Relaxed structures: PbTiGeO5

Hydrostatic pressure was applied to PbTiGeO5. The atoms and the lattice relaxed at each pressure.

PbTiGeO5 (C2/c), at 4 GPa, relaxed in r2SCAN (VASP) (doubtful: two programs disagree under PBEsol):
{"group": "C2/c", "cell": {"a": 6.772, "b": 9.073, "c": 7.176, "beta": 113.26}, "sites": [["Ge", "4e", 0, 0.315, 0.25], ["O", "4e", 0, 0.0614, 0.75], ["O", "8f", 0.0995, 0.2039, 0.1053], ["O", "8f", 0.1989, 0.4287, 0.4212], ["Pb", "4e", 0, 0.325, 0.75], ["Ti", "4a", 0, 0, 0]]}

PbTiGeO5 (C2/c), at 4 GPa, relaxed in PBEsol (VASP) (doubtful: two programs disagree under PBEsol):
{"group": "C2/c", "cell": {"a": 6.745, "b": 9.033, "c": 7.158, "beta": 113.22}, "sites": [["Ge", "4e", 0, 0.3155, 0.25], ["O", "4e", 0, 0.0613, 0.75], ["O", "8f", 0.1003, 0.2042, 0.1042], ["O", "8f", 0.1988, 0.4301, 0.4229], ["Pb", "4e", 0, 0.3253, 0.75], ["Ti", "4a", 0, 0, 0]]}

PbTiGeO5 (C2/c), at 8 GPa, relaxed in r2SCAN (VASP) (doubtful: two programs disagree under PBEsol):
{"group": "C2/c", "cell": {"a": 6.679, "b": 9.009, "c": 7.097, "beta": 112.67}, "sites": [["Ge", "4e", 0, 0.3151, 0.25], ["O", "4e", 0, 0.0635, 0.75], ["O", "8f", 0.1021, 0.2035, 0.1053], ["O", "8f", 0.1976, 0.4278, 0.4265], ["Pb", "4e", 0, 0.3273, 0.75], ["Ti", "4a", 0, 0, 0]]}

PbTiGeO5 (C2/c), at 8 GPa, relaxed in PBEsol (VASP) (doubtful: two programs disagree under PBEsol):
{"group": "C2/c", "cell": {"a": 6.648, "b": 8.967, "c": 7.075, "beta": 112.58}, "sites": [["Ge", "4e", 0, 0.3156, 0.25], ["O", "4e", 0, 0.0637, 0.75], ["O", "8f", 0.103, 0.2038, 0.1042], ["O", "8f", 0.1973, 0.429, 0.4287], ["Pb", "4e", 0, 0.3279, 0.75], ["Ti", "4a", 0, 0, 0]]}

PbTiGeO5 (C2/c), at 16 GPa, relaxed in r2SCAN (VASP) (doubtful: two programs disagree under PBEsol):
{"group": "C2/c", "cell": {"a": 6.526, "b": 8.894, "c": 6.964, "beta": 111.67}, "sites": [["Ge", "4e", 0, 0.3158, 0.25], ["O", "4e", 0, 0.0674, 0.75], ["O", "8f", 0.1059, 0.2031, 0.105], ["O", "8f", 0.1955, 0.4264, 0.4353], ["Pb", "4e", 0, 0.3311, 0.75], ["Ti", "4a", 0, 0, 0]]}

PbTiGeO5 (C2/c), at 16 GPa, relaxed in PBEsol (VASP) (doubtful: two programs disagree under PBEsol):
{"group": "C2/c", "cell": {"a": 6.488, "b": 8.849, "c": 6.936, "beta": 111.47}, "sites": [["Ge", "4e", 0, 0.3163, 0.25], ["O", "4e", 0, 0.0681, 0.75], ["O", "8f", 0.107, 0.2033, 0.1039], ["O", "8f", 0.195, 0.4274, 0.4382], ["Pb", "4e", 0, 0.3319, 0.75], ["Ti", "4a", 0, 0, 0]]}
